Relaxed structures: Nb2SSe3

In Nb2SSe3, one Nb atom in 12 (site 1 of 3) was replaced by Sb or Ta. All runs used one cell of 36 atoms, in which the atoms and the lattice relaxed.

Nb2SSe3 (P-6m2), relaxed in HSE06+D3(BJ):
{"group": "P-6m2", "cell": {"a": 3.359, "c": 24.476}, "sites": [["Nb", "1a", 0, 0, 0], ["Nb", "1b", 0, 0, 0.5], ["Nb", "2h", "1/3", "2/3", 0.2453], ["S", "2h", "1/3", "2/3", 0.0621], ["Se", "2g", 0, 0, 0.1771], ["Se", "2g", 0, 0, 0.3139], ["Se", "2h", "1/3", "2/3", 0.4316]]}

Sb substituting for Nb (site 1 of 3) in Nb2SSe3 (P-6m2), 1 in 12, relaxed in r2SCAN+D3(BJ):
{"group": "P-62m", "cell": {"a": 6.003, "c": 25.47}, "sites": [["Nb", "1b", 0, 0, 0.5], ["Nb", "2c", "1/3", "2/3", 0], ["Nb", "2d", "1/3", "2/3", 0.5], ["Nb", "6i", 0, 0.3332, 0.2465], ["S", "6i", 0, 0.3693, 0.0618], ["Sb", "1a", 0, 0, 0], ["Se", "2e", 0, 0, 0.181], ["Se", "2e", 0, 0, 0.3117], ["Se", "4h", "1/3", "2/3", 0.1815], ["Se", "4h", "1/3", "2/3", 0.3118], ["Se", "6i", 0, 0.3333, 0.4348]]}

Sb substituting for Nb (site 1 of 3) in Nb2SSe3 (P-6m2), 1 in 12, relaxed in rVV10:
{"group": "P-62m", "cell": {"a": 6.091, "c": 25.586}, "sites": [["Nb", "1b", 0, 0, 0.5], ["Nb", "2c", "1/3", "2/3", 0], ["Nb", "2d", "1/3", "2/3", 0.5], ["Nb", "6i", 0, 0.6669, 0.2463], ["S", "6i", 0, 0.6268, 0.0625], ["Sb", "1a", 0, 0, 0], ["Se", "2e", 0, 0, 0.1798], ["Se", "2e", 0, 0, 0.3124], ["Se", "4h", "1/3", "2/3", 0.1805], ["Se", "4h", "1/3", "2/3", 0.3124], ["Se", "6i", 0, 0.6666, 0.4339]]}

Sb substituting for Nb (site 1 of 3) in Nb2SSe3 (P-6m2), 1 in 12, relaxed in HSE06+D3(BJ):
{"group": "P-62m", "cell": {"a": 5.883, "c": 24.546}, "sites": [["Nb", "1b", 0, 0, 0.5], ["Nb", "2c", "1/3", "2/3", 0], ["Nb", "2d", "1/3", "2/3", 0.5], ["Nb", "6i", 0, 0.667, 0.2467], ["S", "6i", 0, 0.6319, 0.0641], ["Sb", "1a", 0, 0, 0], ["Se", "2e", 0, 0, 0.1785], ["Se", "2e", 0, 0, 0.3144], ["Se", "4h", "1/3", "2/3", 0.1792], ["Se", "4h", "1/3", "2/3", 0.3144], ["Se", "6i", 0, 0.6666, 0.4323]]}

Ta substituting for Nb (site 1 of 3) in Nb2SSe3 (P-6m2), 1 in 12, relaxed in r2SCAN+D3(BJ):
{"group": "P-62m", "cell": {"a": 5.929, "c": 25.49}, "sites": [["Nb", "1b", 0, 0, 0.5], ["Nb", "2c", "1/3", "2/3", 0], ["Nb", "2d", "1/3", "2/3", 0.5], ["Nb", "6i", 0, 0.6667, 0.2454], ["S", "6i", 0, 0.6691, 0.0597], ["Se", "2e", 0, 0, 0.1798], ["Se", "2e", 0, 0, 0.3113], ["Se", "4h", "1/3", "2/3", 0.1798], ["Se", "4h", "1/3", "2/3", 0.3113], ["Se", "6i", 0, 0.6667, 0.4343], ["Ta", "1a", 0, 0, 0]]}

Ta substituting for Nb (site 1 of 3) in Nb2SSe3 (P-6m2), 1 in 12, relaxed in rVV10:
{"group": "P-62m", "cell": {"a": 6.01, "c": 25.602}, "sites": [["Nb", "1b", 0, 0, 0.5], ["Nb", "2c", "1/3", "2/3", 0], ["Nb", "2d", "1/3", "2/3", 0.5], ["Nb", "6i", 0, 0.6667, 0.2449], ["S", "6i", 0, 0.6689, 0.0602], ["Se", "2e", 0, 0, 0.1785], ["Se", "2e", 0, 0, 0.3118], ["Se", "4h", "1/3", "2/3", 0.1785], ["Se", "4h", "1/3", "2/3", 0.3118], ["Se", "6i", 0, 0.6667, 0.4333], ["Ta", "1a", 0, 0, 0]]}

Ta substituting for Nb (site 1 of 3) in Nb2SSe3 (P-6m2), 1 in 12, relaxed in HSE06+D3(BJ):
{"group": "P-62m", "cell": {"a": 5.816, "c": 24.536}, "sites": [["Nb", "1b", 0, 0, 0.5], ["Nb", "2c", "1/3", "2/3", 0], ["Nb", "2d", "1/3", "2/3", 0.5], ["Nb", "6i", 0, 0.3333, 0.2454], ["S", "6i", 0, 0.3327, 0.062], ["Se", "2e", 0, 0, 0.1773], ["Se", "2e", 0, 0, 0.3138], ["Se", "4h", "1/3", "2/3", 0.1773], ["Se", "4h", "1/3", "2/3", 0.3138], ["Se", "6i", 0, 0.3333, 0.4317], ["Ta", "1a", 0, 0, 0]]}
